Tetragonal FeIrNi from first principles

FeIrNi was modelled from FeRhNi (I4mm) by replacing Rh by Ir.

How was it computed?
PBEsol: plane-wave DFT (our DFT code), gave the structure
SevenNet-l3i5: machine-learned potential, relaxed for itself
MN15-L: meta-GGA DFT (VASP), at the PBEsol geometry

Computing times, on virtual CPUs of a shared AMD EPYC server
Method | k-points | One run
PBEsol (our DFT code) | 14×14×14 | 73 s on 1 CPU
MN15-L (VASP) | 14×14×14 | not given
SevenNet-l3i5 | n/a | under 1 s on 1 CPU
PBEsol+DMFT (w2dynamics) | 20×20×20 | not given
One run is the wall time to compute the 3-atom cell from scratch, at fixed geometry with those k-points, plus any analysis of its bands, orbitals and charges, which differs between methods. DMFT's k-points and times are for primitive cells, which can have fewer atoms, and one run covers its bands and all the iterations of its loop.

MN15-L is a nonseparable meta-GGA of the Minnesota family, fitted mostly to molecules. The density of states is a broadened average over interpolated bands, and can be 20% or more from the value at the Fermi level itself. Bulk FeIrNi was computed with parallel spins. At its relaxed geometry under PBEsol, the lower of two antiparallel starts ends within 15 meV per magnetic atom, so the true order is left open.

Where are the atoms?
The crystal is tetragonal (I4mm). Its primitive cell in extended XYZ format, in Å:
3
Lattice="0 -2.6104 0 -2.6104 0 0 1.3052 -1.3052 -5.2552" pbc="T T T"
Fe -1.305 -1.305 -5.234
Ni -1.305 -1.305 -1.635
Ir 0 -2.61 -3.472

What is known of its stability?
At 0 K, PBEsol finds no imaginary vibration at the zone centre. In PBEsol it is unstable against its elements.

What does the calculation predict?
Formation energy (eV/atom): PBEsol gives 0.021, SevenNet-l3i5 gives 0.026
Spin moment per atom (μB): PBEsol gives 0.90, MN15-L gives 1.47
Volume per atom (Å³): PBEsol gives 11.94, SevenNet-l3i5 gives 12.09
Bulk modulus (GPa): PBEsol gives 250, SevenNet-l3i5 gives 201
Density of states at E_F (states/eV per atom): PBEsol gives 1.23, MN15-L gives 0.89

It has no band gap in PBEsol, and the states at the Fermi level are mainly Fe d, Ir d and Ni d. r2SCAN in our DFT code has no result, as it relaxes the parent to another structure. The hybrid HSE12s in our DFT code has no result, as it relaxes the parent to another structure. Dynamical mean-field theory (PBEsol+DMFT in w2dynamics; U = 6.6 eV and J = 0.82 eV on Fe d; U = 8.5 eV and J = 0.93 eV on Ni d) describes the paramagnet at 600 K. Such results depend on U and J. The paramagnet is a metal whose quasiparticles are damped, so its mass enhancement is rough. It has a mass enhancement of 2.6 and unscreened d moments of up to 1.6 μB.